Relaxed structures: Ti

In pure Ti, a fraction x of the Ti atoms was replaced by Ni. Every composition used one cell of 4 atoms, and the atoms and the lattice relaxed.

Ti (Fm-3m), relaxed in PBE (VASP):
{"group": "Fm-3m", "cell": {"a": 4.105}, "sites": [["Ti", "4a", 0, 0, 0]]}

Ti3Ni (Pm-3m), unstable to distortion according to a learned potential, relaxed in PBE (VASP):
{"group": "Pm-3m", "cell": {"a": 3.935}, "sites": [["Ni", "1a", 0, 0, 0], ["Ti", "3c", 0, 0.5, 0.5]]}

Ti3Ni (Pm-3m), unstable to distortion according to a learned potential, relaxed in PBEsol (GPAW):
{"group": "Pm-3m", "cell": {"a": 3.883}, "sites": [["Ni", "1a", 0, 0, 0], ["Ti", "3c", 0, 0.5, 0.5]]}

TiNi (P4/mmm), relaxed in PBE (VASP):
{"group": "P4/mmm", "cell": {"a": 3.047, "c": 2.931}, "sites": [["Ni", "1a", 0, 0, 0], ["Ti", "1d", 0.5, 0.5, 0.5]]}
